Relaxed structures: IrCo6Pt

In IrCo6Pt, one Co atom in 24 (site 3 of 3) was replaced by Mn or Au. All runs used one cell of 32 atoms, in which the atoms and the lattice relaxed.

IrCo6Pt (Pmmm), spin-polarized, relaxed in PBEsol:
{"group": "Pmmm", "cell": {"a": 2.588, "b": 5.197, "c": 6.902}, "sites": [["Co", "1c", 0, 0, 0.5], ["Co", "1g", 0, 0.5, 0.5], ["Co", "4v", 0.5, 0.2455, 0.2681], ["Ir", "1a", 0, 0, 0], ["Pt", "1e", 0, 0.5, 0]]}

Mn substituting for Co (site 3 of 3) in IrCo6Pt (Pmmm), 1 in 24, spin-polarized, relaxed in PBEsol:
{"group": "Fmmm", "cell": {"a": 10.368, "b": 10.408, "c": 13.75}, "sites": [["Co", "4b", 0, 0, 0.5], ["Co", "8e", 0.25, 0.25, 0], ["Co", "8g", 0.2455, 0, 0.5], ["Co", "8h", 0, 0.2463, 0.5], ["Co", "32p", 0.1247, 0.1224, 0.3831], ["Co", "32p", 0.1256, 0.1231, 0.1155], ["Ir", "8d", 0.25, 0, 0.25], ["Ir", "8i", 0, 0, 0.2473], ["Mn", "4a", 0, 0, 0], ["Pt", "8c", 0, 0.25, 0.25], ["Pt", "8f", 0.25, 0.25, 0.25]]}

Au substituting for Co (site 3 of 3) in IrCo6Pt (Pmmm), 1 in 24, spin-polarized, relaxed in PBEsol:
{"group": "Fmmm", "cell": {"a": 10.387, "b": 10.415, "c": 13.974}, "sites": [["Au", "4a", 0, 0, 0], ["Co", "4b", 0, 0, 0.5], ["Co", "8e", 0.25, 0.25, 0], ["Co", "8g", 0.2456, 0, 0.5], ["Co", "8h", 0, 0.2448, 0.5], ["Co", "32p", 0.1245, 0.1225, 0.3834], ["Co", "32p", 0.1313, 0.1282, 0.1196], ["Ir", "8d", 0.25, 0, 0.25], ["Ir", "8i", 0, 0, 0.2492], ["Pt", "8c", 0, 0.25, 0.25], ["Pt", "8f", 0.25, 0.25, 0.25]]}

Au substituting for Co (site 3 of 3) in IrCo6Pt (Pmmm), 1 in 24, spin-polarized, relaxed in r2SCAN:
{"group": "Fmmm", "cell": {"a": 10.611, "b": 10.63, "c": 13.894}, "sites": [["Au", "4a", 0, 0, 0], ["Co", "4b", 0, 0, 0.5], ["Co", "8e", 0.25, 0.25, 0], ["Co", "8g", 0.2461, 0, 0.5], ["Co", "8h", 0, 0.2454, 0.5], ["Co", "32p", 0.1237, 0.1221, 0.3834], ["Co", "32p", 0.1326, 0.13, 0.1184], ["Ir", "8d", 0.25, 0, 0.25], ["Ir", "8i", 0, 0, 0.2478], ["Pt", "8c", 0, 0.25, 0.25], ["Pt", "8f", 0.25, 0.25, 0.25]]}
